Relaxed structures: TiB

A uniaxial stress strained TiB along [100]. Positive strain is tensile. The atoms and the rest of the lattice relaxed, so that the only stress is the imposed one.

TiB (Pnma), relaxed in BEEF-vdW (VASP):
{"group": "Pnma", "cell": {"a": 6.11, "b": 3.05, "c": 4.559}, "sites": [["B", "4c", 0.0302, 0.25, 0.5997], ["Ti", "4c", 0.1773, 0.25, 0.1217]]}

TiB (Pnma), relaxed in r2SCAN+rVV10 (our DFT code):
{"group": "Pnma", "cell": {"a": 6.095, "b": 3.044, "c": 4.548}, "sites": [["B", "4c", 0.0302, 0.25, 0.6], ["Ti", "4c", 0.1775, 0.25, 0.1222]]}

TiB (Pnma), +1.5% uniaxial strain along [100], relaxed in r2SCAN (our DFT code):
{"group": "Pnma", "cell": {"a": 6.196, "b": 3.041, "c": 4.54}, "sites": [["B", "4c", 0.0297, 0.25, 0.6002], ["Ti", "4c", 0.1783, 0.25, 0.1219]]}

TiB (Pnma), +1.5% uniaxial strain along [100], relaxed in PBEsol (our DFT code):
{"group": "Pnma", "cell": {"a": 6.15, "b": 3.026, "c": 4.51}, "sites": [["B", "4c", 0.0299, 0.25, 0.6008], ["Ti", "4c", 0.1782, 0.25, 0.1214]]}

TiB (Pnma), +1.5% uniaxial strain along [100], relaxed in BEEF-vdW (VASP):
{"group": "Pnma", "cell": {"a": 6.202, "b": 3.044, "c": 4.543}, "sites": [["B", "4c", 0.0298, 0.25, 0.6003], ["Ti", "4c", 0.178, 0.25, 0.121]]}

TiB (Pnma), +1.5% uniaxial strain along [100], relaxed in r2SCAN+rVV10 (our DFT code):
{"group": "Pnma", "cell": {"a": 6.186, "b": 3.038, "c": 4.532}, "sites": [["B", "4c", 0.0299, 0.25, 0.6007], ["Ti", "4c", 0.1783, 0.25, 0.1217]]}

TiB (Pnma), +1.5% uniaxial strain along [100], relaxed in HSE06 (our DFT code):
{"group": "Pnma", "cell": {"a": 6.166, "b": 3.029, "c": 4.519}, "sites": [["B", "4c", 0.0299, 0.25, 0.6017], ["Ti", "4c", 0.1786, 0.25, 0.1221]]}

TiB (Pnma), +3% uniaxial strain along [100], relaxed in r2SCAN (our DFT code):
{"group": "Pnma", "cell": {"a": 6.287, "b": 3.036, "c": 4.526}, "sites": [["B", "4c", 0.0294, 0.25, 0.6008], ["Ti", "4c", 0.179, 0.25, 0.1214]]}

TiB (Pnma), +3% uniaxial strain along [100], relaxed in PBEsol (our DFT code):
{"group": "Pnma", "cell": {"a": 6.241, "b": 3.02, "c": 4.495}, "sites": [["B", "4c", 0.0295, 0.25, 0.6014], ["Ti", "4c", 0.1789, 0.25, 0.1209]]}

TiB (Pnma), +3% uniaxial strain along [100], relaxed in BEEF-vdW (VASP):
{"group": "Pnma", "cell": {"a": 6.294, "b": 3.038, "c": 4.528}, "sites": [["B", "4c", 0.0295, 0.25, 0.6009], ["Ti", "4c", 0.1787, 0.25, 0.1205]]}

TiB (Pnma), +3% uniaxial strain along [100], relaxed in r2SCAN+rVV10 (our DFT code):
{"group": "Pnma", "cell": {"a": 6.278, "b": 3.032, "c": 4.518}, "sites": [["B", "4c", 0.0296, 0.25, 0.6012], ["Ti", "4c", 0.1789, 0.25, 0.1212]]}

TiB (Pnma), +3% uniaxial strain along [100], relaxed in HSE06 (our DFT code):
{"group": "Pnma", "cell": {"a": 6.257, "b": 3.024, "c": 4.506}, "sites": [["B", "4c", 0.0296, 0.25, 0.6021], ["Ti", "4c", 0.1791, 0.25, 0.1217]]}

TiB (Pnma), +4.5% uniaxial strain along [100], relaxed in r2SCAN (our DFT code):
{"group": "Pnma", "cell": {"a": 6.379, "b": 3.031, "c": 4.513}, "sites": [["B", "4c", 0.0291, 0.25, 0.6012], ["Ti", "4c", 0.1795, 0.25, 0.121]]}

TiB (Pnma), +4.5% uniaxial strain along [100], relaxed in PBEsol (our DFT code):
{"group": "Pnma", "cell": {"a": 6.332, "b": 3.015, "c": 4.481}, "sites": [["B", "4c", 0.0292, 0.25, 0.6019], ["Ti", "4c", 0.1795, 0.25, 0.1205]]}

TiB (Pnma), +4.5% uniaxial strain along [100], relaxed in BEEF-vdW (VASP):
{"group": "Pnma", "cell": {"a": 6.385, "b": 3.032, "c": 4.514}, "sites": [["B", "4c", 0.0292, 0.25, 0.6013], ["Ti", "4c", 0.1792, 0.25, 0.1201]]}

TiB (Pnma), +4.5% uniaxial strain along [100], relaxed in r2SCAN+rVV10 (our DFT code):
{"group": "Pnma", "cell": {"a": 6.369, "b": 3.027, "c": 4.504}, "sites": [["B", "4c", 0.0292, 0.25, 0.6017], ["Ti", "4c", 0.1794, 0.25, 0.1208]]}

TiB (Pnma), +4.5% uniaxial strain along [100], relaxed in HSE06 (our DFT code):
{"group": "Pnma", "cell": {"a": 6.348, "b": 3.018, "c": 4.493}, "sites": [["B", "4c", 0.0295, 0.25, 0.6025], ["Ti", "4c", 0.1797, 0.25, 0.1214]]}

TiB (Pnma), +4.5% uniaxial strain along [100], other dimensions held, relaxed in r2SCAN (our DFT code):
{"group": "Pnma", "cell": {"a": 6.379, "b": 3.047, "c": 4.556}, "sites": [["B", "4c", 0.029, 0.25, 0.6001], ["Ti", "4c", 0.1794, 0.25, 0.1218]]}

TiB (Pnma), +4.5% uniaxial strain along [100], other dimensions held, relaxed in PBEsol (our DFT code):
{"group": "Pnma", "cell": {"a": 6.332, "b": 3.033, "c": 4.526}, "sites": [["B", "4c", 0.0291, 0.25, 0.6008], ["Ti", "4c", 0.1793, 0.25, 0.1213]]}

TiB (Pnma), +4.5% uniaxial strain along [100], other dimensions held, relaxed in BEEF-vdW (VASP):
{"group": "Pnma", "cell": {"a": 6.385, "b": 3.05, "c": 4.559}, "sites": [["B", "4c", 0.0291, 0.25, 0.6002], ["Ti", "4c", 0.1791, 0.25, 0.1209]]}

TiB (Pnma), +4.5% uniaxial strain along [100], other dimensions held, relaxed in r2SCAN+rVV10 (our DFT code):
{"group": "Pnma", "cell": {"a": 6.369, "b": 3.044, "c": 4.548}, "sites": [["B", "4c", 0.0292, 0.25, 0.6006], ["Ti", "4c", 0.1793, 0.25, 0.1215]]}

TiB (Pnma), +4.5% uniaxial strain along [100], other dimensions held, relaxed in HSE06 (our DFT code):
{"group": "Pnma", "cell": {"a": 6.348, "b": 3.035, "c": 4.533}, "sites": [["B", "4c", 0.0294, 0.25, 0.6016], ["Ti", "4c", 0.1796, 0.25, 0.1221]]}
